Computed properties of Lu2YAl3O9 (Cmmm)

This crystal was modelled from La2YAl3O9 (Cmmm; itself made from LaAlO3 by substitution) by replacing La by Lu.

The geometry is from PBE (VASP, 520 eV cutoff) under symmetry constraints. Single-point runs followed with the hybrid HSE06@PBE (GPAW). Values from the machine-learned potential SevenNet-l3i5 follow a separate relaxation.

Computing times, on virtual CPUs of a shared server
Method | k-points | One run
PBE (VASP) | 6×6×8 | not given
HSE06@PBE (GPAW) | 4×4×5 | 24 min on 8 CPUs
SevenNet-l3i5 | n/a | 2.1 s on 1 CPU
One run is the wall time to compute the 15-atom cell from scratch, at fixed geometry with those k-points, plus any analysis of its bands, orbitals and charges, which differs between methods.

A machine-learned potential finds that this structure, once disturbed, distorts and gains at least 113 meV per atom. PBE (VASP): With the Lu_3 pseudopotential, Lu's bonds to O and F come out up to about 1% shorter than in all-electron runs with the same functional, and volumes up to 4% smaller.

Band gap (eV): PBE gives 3.02, HSE06@PBE gives 4.80
Formation energy (eV/atom): PBE gives −3.161, SevenNet-l3i5 gives −3.157
Volume per atom (Å³): PBE gives 10.04, SevenNet-l3i5 gives 10.06
Harmonic-mean electron mass (m_e): PBE gives 0.465
Harmonic-mean hole mass (m_e): PBE gives 0.76

In PBE the gap is indirect; the valence edge is mainly O p; the conduction edge is mainly Lu d and Y d.

At 0 K, SevenNet-l3i5 finds it unstable, with imaginary vibration at the zone centre (down to 225i cm⁻¹).

The crystal is orthorhombic (Cmmm). Its primitive cell in fractional coordinates:
a, b, c = 8.248, 8.248, 3.689 Å; α, β, γ = 90°, 90°, 143.13°
O 0.5 0 0
O 0 0.5 0
O 0.83 0.17 0.5
O 0.8335 0.6652 0
O 0.3348 0.1665 0
O 0.17 0.83 0.5
O 0.1665 0.3348 0
O 0.6652 0.8335 0
O 0.5 0.5 0.5
Al 0.833 0.167 0
Al 0.167 0.833 0
Al 0.5 0.5 0
Y 0 0 0.5
Lu 0.6692 0.3308 0.5
Lu 0.3308 0.6692 0.5

Al has 6 O at 1.84 to 1.85 Å.